Relaxed structures: TiTe

One point defect at a time was put into TiTe: Ti vacancy; Te interstitial. The perfect cell has 36 atoms. Its lattice was held, and the atoms relaxed.

TiTe (I41md), relaxed in BEEF-vdW (VASP):
{"group": "I4_1md", "cell": {"a": 3.67, "c": 12.733}, "sites": [["Te", "4a", 0, 0, 0.4163], ["Ti", "4a", 0, 0, 0]]}

A neutral Ti vacancy in TiTe (I41md), 36-atom cell, relaxed in r2SCAN (our DFT code):
{"group": "Imm2", "cell": {"a": 10.954, "b": 10.954, "c": 12.732}, "sites": [["Te", "2a", 0, 0, 0.9168], ["Te", "2b", 0, 0.5, 0.1667], ["Te", "4c", 0.1656, 0, 0.6646], ["Te", "4c", 0.1669, 0.5, 0.4166], ["Te", "4d", 0, 0.1663, 0.1722], ["Te", "4d", 0, 0.3316, 0.9172], ["Te", "8e", 0.1684, 0.3358, 0.668], ["Te", "8e", 0.1685, 0.1655, 0.4166], ["Ti", "2b", 0, 0.5, 0.5822], ["Ti", "4c", 0.1638, 0.5, 0.8354], ["Ti", "4c", 0.1658, 0, 0.081], ["Ti", "4d", 0, 0.1743, 0.5822], ["Ti", "4d", 0, 0.3343, 0.3341], ["Ti", "8e", 0.1645, 0.3296, 0.0824], ["Ti", "8e", 0.1674, 0.1662, 0.8332]]}

A neutral Ti vacancy in TiTe (I41md), 36-atom cell, relaxed in PBEsol (our DFT code):
{"group": "Imm2", "cell": {"a": 10.842, "b": 10.842, "c": 12.5}, "sites": [["Te", "2a", 0, 0, 0.9169], ["Te", "2b", 0, 0.5, 0.1663], ["Te", "4c", 0.1659, 0, 0.6649], ["Te", "4c", 0.1668, 0.5, 0.4168], ["Te", "4d", 0, 0.1649, 0.1733], ["Te", "4d", 0, 0.3314, 0.917], ["Te", "8e", 0.1674, 0.1641, 0.4158], ["Te", "8e", 0.168, 0.3353, 0.6673], ["Ti", "2b", 0, 0.5, 0.5827], ["Ti", "4c", 0.1638, 0.5, 0.8349], ["Ti", "4c", 0.1662, 0, 0.0817], ["Ti", "4d", 0, 0.1724, 0.5821], ["Ti", "4d", 0, 0.3346, 0.3342], ["Ti", "8e", 0.1646, 0.3296, 0.0827], ["Ti", "8e", 0.1677, 0.1667, 0.8335]]}

A neutral Ti vacancy in TiTe (I41md), 36-atom cell, relaxed in BEEF-vdW (VASP):
{"group": "Imm2", "cell": {"a": 11.011, "b": 11.011, "c": 12.733}, "sites": [["Te", "2a", 0, 0, 0.9166], ["Te", "2b", 0, 0.5, 0.1663], ["Te", "4c", 0.1659, 0, 0.6649], ["Te", "4c", 0.1667, 0.5, 0.4166], ["Te", "4d", 0, 0.1654, 0.1726], ["Te", "4d", 0, 0.3313, 0.9172], ["Te", "8e", 0.1678, 0.1647, 0.4162], ["Te", "8e", 0.1682, 0.3356, 0.6677], ["Ti", "2b", 0, 0.5, 0.5825], ["Ti", "4c", 0.1634, 0.5, 0.8353], ["Ti", "4c", 0.1662, 0, 0.0809], ["Ti", "4d", 0, 0.1737, 0.5825], ["Ti", "4d", 0, 0.3346, 0.334], ["Ti", "8e", 0.1645, 0.3294, 0.0825], ["Ti", "8e", 0.1677, 0.1665, 0.8335]]}

A neutral Te interstitial in TiTe (I41md), 36-atom cell, relaxed in r2SCAN (our DFT code):
{"group": "Imm2", "cell": {"a": 10.954, "b": 10.954, "c": 12.732}, "sites": [["Te", "2a", 0, 0, 0.4913], ["Te", "2a", 0, 0, 0.9171], ["Te", "2b", 0, 0.5, 0.1627], ["Te", "4c", 0.1661, 0.5, 0.4167], ["Te", "4c", 0.1746, 0, 0.6745], ["Te", "4d", 0, 0.1762, 0.1559], ["Te", "4d", 0, 0.3368, 0.9142], ["Te", "8e", 0.1742, 0.1827, 0.4104], ["Te", "8e", 0.1743, 0.3388, 0.6691], ["Ti", "2a", 0, 0, 0.2949], ["Ti", "2b", 0, 0.5, 0.5845], ["Ti", "4c", 0.1635, 0, 0.08], ["Ti", "4c", 0.1712, 0.5, 0.835], ["Ti", "4d", 0, 0.1902, 0.6022], ["Ti", "4d", 0, 0.3348, 0.3291], ["Ti", "8e", 0.1602, 0.165, 0.8313], ["Ti", "8e", 0.1691, 0.3359, 0.0786]]}

A neutral Te interstitial in TiTe (I41md), 36-atom cell, relaxed in PBEsol (our DFT code):
{"group": "Imm2", "cell": {"a": 10.842, "b": 10.842, "c": 12.5}, "sites": [["Te", "2a", 0, 0, 0.4926], ["Te", "2a", 0, 0, 0.9158], ["Te", "2b", 0, 0.5, 0.1612], ["Te", "4c", 0.1663, 0.5, 0.4166], ["Te", "4c", 0.1744, 0, 0.6746], ["Te", "4d", 0, 0.1768, 0.1547], ["Te", "4d", 0, 0.337, 0.9137], ["Te", "8e", 0.1718, 0.183, 0.4107], ["Te", "8e", 0.1755, 0.3394, 0.6695], ["Ti", "2a", 0, 0, 0.2948], ["Ti", "2b", 0, 0.5, 0.5853], ["Ti", "4c", 0.1625, 0, 0.0797], ["Ti", "4c", 0.1726, 0.5, 0.8364], ["Ti", "4d", 0, 0.1918, 0.6028], ["Ti", "4d", 0, 0.3359, 0.3281], ["Ti", "8e", 0.1606, 0.1655, 0.8315], ["Ti", "8e", 0.1696, 0.336, 0.0782]]}

A neutral Te interstitial in TiTe (I41md), 36-atom cell, relaxed in BEEF-vdW (VASP):
{"group": "Imm2", "cell": {"a": 11.011, "b": 11.011, "c": 12.733}, "sites": [["Te", "2a", 0, 0, 0.4918], ["Te", "2a", 0, 0, 0.9166], ["Te", "2b", 0, 0.5, 0.162], ["Te", "4c", 0.1664, 0.5, 0.4167], ["Te", "4c", 0.1743, 0, 0.6746], ["Te", "4d", 0, 0.177, 0.1552], ["Te", "4d", 0, 0.3371, 0.9139], ["Te", "8e", 0.1731, 0.1832, 0.4106], ["Te", "8e", 0.175, 0.3392, 0.6694], ["Ti", "2a", 0, 0, 0.2942], ["Ti", "2b", 0, 0.5, 0.5849], ["Ti", "4c", 0.1626, 0, 0.0802], ["Ti", "4c", 0.1725, 0.5, 0.8359], ["Ti", "4d", 0, 0.191, 0.6028], ["Ti", "4d", 0, 0.3356, 0.3287], ["Ti", "8e", 0.16, 0.1653, 0.8313], ["Ti", "8e", 0.1695, 0.3362, 0.0783]]}
